Relaxed structures: CrMnO4

One point defect at a time was put into CrMnO4: Cr vacancy; Mn-on-Cr antisite. The perfect cell has 24 atoms. Its lattice was held, and the atoms relaxed.

CrMnO4 (Cmmm), spin-polarized, relaxed in PBE (VASP):
{"group": "Cmmm", "cell": {"a": 6.284, "b": 6.291, "c": 2.89}, "sites": [["Cr", "2c", 0, 0.5, 0.5], ["Mn", "2a", 0, 0, 0], ["O", "4g", 0.1957, 0.5, 0], ["O", "4j", 0, 0.1954, 0.5]]}

A neutral Cr vacancy in CrMnO4 (Cmmm), 24-atom cell, spin-polarized, relaxed in PBE (VASP):
{"group": "Immm", "cell": {"a": 6.284, "b": 6.291, "c": 11.561}, "sites": [["Cr", "2b", 0, 0.5, 0.5], ["Cr", "4j", 0, 0.5, 0.2346], ["Mn", "4i", 0, 0, 0.1175], ["Mn", "4i", 0, 0, 0.3717], ["O", "4g", 0, 0.1893, 0], ["O", "4h", 0, 0.1934, 0.5], ["O", "8l", 0, 0.1977, 0.2481], ["O", "8m", 0.1917, 0.5, 0.3747], ["O", "8m", 0.2048, 0.5, 0.1408]]}

A neutral Mn-on-Cr antisite in CrMnO4 (Cmmm), 24-atom cell, spin-polarized, relaxed in PBE (VASP):
{"group": "Immm", "cell": {"a": 6.284, "b": 6.291, "c": 11.561}, "sites": [["Cr", "2b", 0, 0.5, 0.5], ["Cr", "4j", 0, 0.5, 0.2498], ["Mn", "2d", 0, 0.5, 0], ["Mn", "4i", 0, 0, 0.125], ["Mn", "4i", 0, 0, 0.3755], ["O", "4g", 0, 0.1953, 0], ["O", "4h", 0, 0.1956, 0.5], ["O", "8l", 0, 0.1955, 0.2496], ["O", "8m", 0.1953, 0.5, 0.3741], ["O", "8m", 0.1963, 0.5, 0.1242]]}
